Monoclinic Zr4PSe5 from first principles

The starting structure is a calculated one from the Alexandria database (agm003656613).

How was it computed?
We optimised the atoms and lattice with plane-wave r2SCAN, keeping the symmetry. For comparison we relaxed it with the hybrid HSE06 and PBEsol.

Computing times, on virtual CPUs of a shared AMD EPYC server
Method | k-points | One run
r2SCAN | 8×4×8 | 1.8 min on 1 CPU
PBEsol | 8×4×8 | 81 s on 1 CPU
r2SCAN+D3(BJ)-ATM+SOC | 8×4×8 | 80 s on 4 CPUs
HSE06 | 8×4×8 | 47 s on 12 CPUs
One run is the wall time to compute the 10-atom cell from scratch, at fixed geometry with those k-points, plus any analysis of its bands, orbitals and charges, which differs between methods.

The formation energy's elemental references include orthorhombic P. HSE06 tends to make a metal's bands too wide and its moments too large, so a GGA is often nearer to measurement. The density of states is a broadened average over interpolated bands, and can be 20% or more from the value at the Fermi level itself.

What does the calculation predict?
Formation energy (eV/atom): r2SCAN gives −1.585, HSE06 gives −1.559, PBEsol gives −1.420
Volume per atom (Å³): r2SCAN gives 23.21, HSE06 gives 22.89, PBEsol gives 22.20
Bulk modulus (GPa): PBEsol gives 68
Density of states at E_F (states/eV per atom): r2SCAN gives 0.32, HSE06 gives 0.23, PBEsol gives 0.34
Shear modulus (GPa): PBEsol gives 44

It has no band gap in r2SCAN, and the states at the Fermi level are mainly Zr d and Se p. It has none in HSE06 either. The tight-binding model GFN1-xTB disagrees on the density of states at E_F, giving 3.62 states/eV per atom.

What is known of its stability?
At 0 K, PBEsol finds no imaginary vibration at the zone centre.

Where are the atoms?
data_Zr4PSe5
_symmetry_space_group_name_H-M 'C2/m'
_symmetry_Int_Tables_number 12
_cell_length_a 16.56
_cell_length_b 3.761
_cell_length_c 7.629
_cell_angle_alpha 90
_cell_angle_beta 102.31
_cell_angle_gamma 90
loop_
_atom_site_label
_atom_site_fract_x
_atom_site_fract_y
_atom_site_fract_z
P1 0 0 0
Se1 0 0 0.5
Se2 0.3301 0 0.1761
Se3 0.6658 0 0.3313
Zr1 0.1588 0 0.0798
Zr2 0.5007 0 0.2333